Relaxed structures: Cu3N

In Cu3N, every N atom was replaced by P or As. Each began in the structure of Cu3N, and the atoms and the lattice relaxed within its symmetry.

Cu3N (Pm-3m), relaxed in rev-vdW-DF2 (CP2K):
{"group": "Pm-3m", "cell": {"a": 3.841}, "sites": [["Cu", "3c", 0, 0.5, 0.5], ["N", "1b", 0.5, 0.5, 0.5]]}

Cu3P (Pm-3m), unstable to distortion according to a learned potential, relaxed in LDA (GPAW):
{"group": "Pm-3m", "cell": {"a": 4.276}, "sites": [["Cu", "3c", 0, 0.5, 0.5], ["P", "1b", 0.5, 0.5, 0.5]]}

Cu3P (Pm-3m), unstable to distortion according to a learned potential, relaxed in HSEsol (our DFT code):
{"group": "Pm-3m", "cell": {"a": 4.35}, "sites": [["Cu", "3c", 0, 0.5, 0.5], ["P", "1b", 0.5, 0.5, 0.5]]}

Cu3P (Pm-3m), unstable to distortion according to a learned potential, relaxed in rev-vdW-DF2 (CP2K):
{"group": "Pm-3m", "cell": {"a": 4.403}, "sites": [["Cu", "3c", 0, 0.5, 0.5], ["P", "1b", 0.5, 0.5, 0.5]]}

Cu3As (Pm-3m), unstable to distortion according to a learned potential, relaxed in LDA (GPAW):
{"group": "Pm-3m", "cell": {"a": 4.458}, "sites": [["As", "1b", 0.5, 0.5, 0.5], ["Cu", "3c", 0, 0.5, 0.5]]}

Cu3As (Pm-3m), unstable to distortion according to a learned potential, relaxed in SCAN (VASP):
{"group": "Pm-3m", "cell": {"a": 4.489}, "sites": [["As", "1b", 0.5, 0.5, 0.5], ["Cu", "3c", 0, 0.5, 0.5]]}

Cu3As (Pm-3m), unstable to distortion according to a learned potential, relaxed in HSEsol (our DFT code):
{"group": "Pm-3m", "cell": {"a": 4.531}, "sites": [["As", "1b", 0.5, 0.5, 0.5], ["Cu", "3c", 0, 0.5, 0.5]]}

Cu3As (Pm-3m), unstable to distortion according to a learned potential, relaxed in rev-vdW-DF2 (CP2K):
{"group": "Pm-3m", "cell": {"a": 4.617}, "sites": [["As", "1b", 0.5, 0.5, 0.5], ["Cu", "3c", 0, 0.5, 0.5]]}
